Crystal record: Ca3MgHg4As4 (P1)

Ca3MgHg4As4 was derived from CaZnAs (C2/m) by replacing Zn by Hg, then replacing 25% of the Ca by Mg in an ordered pattern.

Structure relaxed by PBEsol in our DFT code. Also run on that structure: the hybrid HISS+SOC (our DFT code). Relaxed separately: the hybrid HSE06 (our DFT code) and the machine-learned potential MACE-MPA-0.

Computing times, on virtual CPUs of a shared AMD EPYC server
Method | k-points | One run
PBEsol (our DFT code) | 6×5×5 | 2.4 min on 2 CPUs
r2SCAN (our DFT code) | 6×5×5 | 1.8 min on 2 CPUs
HISS+SOC (our DFT code) | 4×3×3 | 4.2 min on 12 CPUs
HSE06 (our DFT code) | 6×5×5 | 2.5 min on 12 CPUs
HSE06 (VASP) | 4×3×3 | not given
MACE-MPA-0 | n/a | under 1 s on 1 CPU
One run is the wall time to compute the 12-atom cell from scratch, at fixed geometry with those k-points, plus any analysis of its bands, orbitals and charges, which differs between methods.

HISS is a doubly range-separated hybrid on PBE, with exact exchange only at middle range.

The crystal is triclinic (P1). Its primitive cell in POSCAR format:
Ca3MgHg4As4
1.0
5.0089 -2.1887 -0.0111
3.7606 2.0427 6.8248
-1.1676 -4.3343 6.9147
Mg Ca Hg As
1 3 4 4
Direct
0.0138 0.2257 0.0948
0.5265 0.6979 0.5857
0.9679 0.7953 0.9107
0.4768 0.298 0.4139
0.534 0.2276 0.8419
0.0404 0.739 0.3495
0.4655 0.7728 0.1498
0.9666 0.2615 0.6531
0.9221 0.4438 0.2674
0.4109 0.9373 0.7687
0.0784 0.5375 0.7435
0.5971 0.0635 0.2211

Band gap (eV): PBEsol gives 0.00, HSE06 gives 0.47, HISS+SOC gives 0.52
Formation energy (eV/atom): PBEsol gives −0.565, HSE06 gives −0.615, MACE-MPA-0 gives −0.501
Volume per atom (Å³): PBEsol gives 24.45, HSE06 gives 25.48, MACE-MPA-0 gives 25.89
Bulk modulus (GPa): MACE-MPA-0 gives 38
Harmonic-mean electron mass (m_e): HSE06 gives 0.152
Harmonic-mean hole mass (m_e): HSE06 gives 0.29

It has no band gap in PBEsol.

At 0 K, MACE-MPA-0 finds a vibration that is very soft or unstable.